Relaxed structures: Y2O2Se

In Y2O2Se, every Y atom was replaced by V or Bi. Each began in the structure of Y2O2Se, and the atoms and the lattice relaxed within its symmetry.

Y2O2Se (I4/mmm), unstable to distortion according to a learned potential, relaxed in PBEsol (GPAW):
{"group": "I4/mmm", "cell": {"a": 3.782, "c": 11.937}, "sites": [["O", "4d", 0, 0.5, 0.25], ["Se", "2a", 0, 0, 0], ["Y", "4e", 0, 0, 0.3436]]}

Bi2O2Se (I4/mmm), held on the lattice of Y2O2Se, relaxed in PBEsol (GPAW):
{"group": "I4/mmm", "cell": {"a": 3.783, "c": 11.935}, "sites": [["Bi", "4e", 0, 0, 0.3572], ["O", "4d", 0, 0.5, 0.25], ["Se", "2a", 0, 0, 0]]}
